Relaxed structures: CoVAl

In CoVAl, every Co atom was replaced by Ti, Cr, Cu or Re. Each began in the structure of CoVAl, and the atoms and the lattice relaxed within its symmetry.

CoVAl (I4mm), relaxed in r2SCAN (VASP):
{"group": "I4mm", "cell": {"a": 2.743, "c": 9.742}, "sites": [["Al", "2a", 0, 0, 0.3358], ["Co", "2a", 0, 0, 0.99], ["V", "2a", 0, 0, 0.6468]]}

TiVAl (I4mm), spin-polarized, unstable to distortion according to a learned potential, relaxed in r2SCAN (VASP) (doubtful):
{"group": "I4mm", "cell": {"a": 3.199, "c": 9.195}, "sites": [["Al", "2a", 0, 0, 0.3173], ["Ti", "2a", 0, 0, 0.0006], ["V", "2a", 0, 0, 0.6546]]}

CrVAl (I4mm), relaxed in r2SCAN (VASP):
{"group": "I4mm", "cell": {"a": 3.028, "c": 8.615}, "sites": [["Al", "2a", 0, 0, 0.3275], ["Cr", "2a", 0, 0, 0.0084], ["V", "2a", 0, 0, 0.6367]]}

CuVAl (I4mm), relaxed in PBEsol (GPAW):
{"group": "I4mm", "cell": {"a": 2.701, "c": 10.702}, "sites": [["Al", "2a", 0, 0, 0.3296], ["Cu", "2a", 0, 0, 0.9889], ["V", "2a", 0, 0, 0.6541]]}

TiVAl (I4mm), held on the lattice of CoVAl, spin-polarized, relaxed in PBEsol (GPAW):
{"group": "I4mm", "cell": {"a": 2.751, "c": 9.682}, "sites": [["Al", "2a", 0, 0, 0.3182], ["Ti", "2a", 0, 0, 0.9943], ["V", "2a", 0, 0, 0.6601]]}

TiVAl (I4mm), held on the lattice of CoVAl, spin-polarized, relaxed in r2SCAN (VASP):
{"group": "I4mm", "cell": {"a": 2.743, "c": 9.743}, "sites": [["Al", "2a", 0, 0, 0.3179], ["Ti", "2a", 0, 0, 0.9936], ["V", "2a", 0, 0, 0.6611]]}
